Relaxed structures: TeSe2

In TeSe2, every Te atom was replaced by Ti, W or Po. Each began in the structure of TeSe2, and the atoms and the lattice relaxed within its symmetry.

PoSe2 (C2/m), relaxed in LDA (CP2K) (doubtful: it relaxed to a cell whose proportions differ from the given one's by over 8%):
{"group": "C2/m", "cell": {"a": 7.309, "b": 4.073, "c": 5.435, "beta": 91.69}, "sites": [["Po", "2b", 0, 0.5, 0], ["Se", "4i", 0.1276, 0, 0.6632]]}
